Ni3PtN (Pm-3m)

Ni3PtN was derived from V3PtN (Pm-3m) by replacing V by Cr, then replacing Cr by Ni.

Structure relaxed by r2SCAN in our DFT code. Also run on that structure: RPA@r2SCAN (VASP). Relaxed separately: the hybrid HSE06 (our DFT code) and PBEsol (our DFT code).

Computing times, on virtual CPUs of a shared AMD EPYC server
Method | k-points | One run
r2SCAN (our DFT code) | 10×10×10 | 21 s on 1 CPU
r2SCAN (VASP) | 10×10×10 | not given
PBEsol (our DFT code) | 10×10×10 | 14 s on 1 CPU
r2SCAN+SOC (VASP) | 10×10×10 | not given
OFR2 (VASP) | 10×10×10 | not given
TPSS (VASP) | 10×10×10 | not given
HSE06 (our DFT code) | 8×8×8 | 26 s on 4 CPUs
RPA@r2SCAN (VASP) | n/a | not given
PBEsol+DMFT (w2dynamics) | 18×18×18 | not given
One run is the wall time to compute the 5-atom cell from scratch, at fixed geometry with those k-points, plus any analysis of its bands, orbitals and charges, which differs between methods. The RPA's time for a cell covers about twenty starts of its program, on the primitive cell and several k-meshes, which count as one run. DMFT's k-points and times are for primitive cells, which can have fewer atoms, and one run covers its bands and all the iterations of its loop.

The properties listed below are for a state with no moment on Ni. The RPA's numerical error is about 5 meV per atom in a crystal with a clear gap and 15 in one without, or at times three times that, so it doesn't resolve smaller differences. Its formation energies count from magnetic elements whose own energies can be 0.1 to 0.2 eV per atom off. HSE06 tends to make a metal's bands too wide and its moments too large, so a GGA is often nearer to measurement. The density of states is a broadened average over interpolated bands, and can be 20% or more from the value at the Fermi level itself.

Property | r2SCAN | HSE06 | PBEsol | RPA@r2SCAN
Formation energy (eV/atom) | −0.026 | −0.010 | −0.042 | 0.025
Volume per atom (Å³) | 10.67 | 10.64 | 10.52 | n/a
Bulk modulus (GPa) | n/a | 235 | 261 | n/a
Density of states at E_F (states/eV per atom) | 1.25 | 0.61 | 1.41 | n/a
Shear modulus (GPa) | n/a | 103 | 75 | n/a
Debye temperature from elasticity (K) | n/a | 442 | 380 | n/a

It has no band gap in r2SCAN, and the states at the Fermi level are mainly Ni d. It has none in HSE06 either. The hybrid HSE06 in the program VASP has no result, as it failed a test of convergence. Dynamical mean-field theory (PBEsol+DMFT in w2dynamics; U = 8.9 eV and J = 0.93 eV on Ni d; a static U of 6 eV on N p) describes the paramagnet at 600 K. Such results depend on U and J, and some true Mott insulators stay metals. The paramagnet is a Fermi liquid. It has a mass enhancement of 1.5 and no large unscreened d moment.

At 0 K, r2SCAN finds no imaginary vibration at the zone centre.

The crystal is cubic (Pm-3m). Its primitive cell in POSCAR format:
Ni3PtN
1.0
3.7643 0 0
0 3.7643 0
0 0 3.7643
N Ni Pt
1 3 1
Direct
0.5 0.5 0.5
0 0.5 0.5
0.5 0 0.5
0.5 0.5 0
0 0 0